Tetragonal LaPt2Pb2 from first principles

This crystal was modelled from LaPt2Ge2 (P4/nmm) by replacing Ge by Pb.

We optimised the atoms and lattice with plane-wave r2SCAN in VASP, keeping the symmetry. For comparison we relaxed it with PBEsol (VASP) and the machine-learned potential PET-OMAD-S.

Computing times, on virtual CPUs of a shared AMD EPYC server
Method | k-points | One run
r2SCAN (VASP) | 7×7×3 | 3.6 min on 4 CPUs
PBEsol (VASP) | 7×7×3 | 2.7 min on 2 CPUs
LAK (VASP) | 7×7×3 | 9.6 min on 2 CPUs
MS-B86bl (VASP) | 7×7×3 | 40 min on 2 CPUs
PET-OMAD-S | n/a | under 1 s on 1 CPU
One run is the wall time to compute the 10-atom cell from scratch, at fixed geometry with those k-points, plus any analysis of its bands, orbitals and charges, which differs between methods.

A machine-learned potential finds that this structure, once disturbed, distorts and gains at least 62 meV per atom. The density of states is a broadened average over interpolated bands, and can be 20% or more from the value at the Fermi level itself.

The crystal is tetragonal (P4/nmm). Its primitive cell in fractional coordinates:
a, b, c = 4.776, 4.776, 10.787 Å; α, β, γ = 90°, 90°, 90°
Pb 0 0 0.5
Pb 0.5 0.5 0.5
Pb 0.5 0 0.8756
Pb 0 0.5 0.1244
La 0.5 0 0.2309
La 0 0.5 0.7691
Pt 0 0 0
Pt 0.5 0.5 0
Pt 0.5 0 0.6303
Pt 0 0.5 0.3697

Formation energy (eV/atom): r2SCAN gives −0.655, PBEsol gives −0.520, PET-OMAD-S gives −0.500
Volume per atom (Å³): r2SCAN gives 24.60, PBEsol gives 23.96, PET-OMAD-S gives 24.46
Density of states at E_F (states/eV per atom): r2SCAN gives 0.56, PBEsol gives 0.59

It has no band gap in r2SCAN.

At 0 K, PET-OMAD-S finds it unstable, with imaginary vibration at the zone centre (down to 52i cm⁻¹).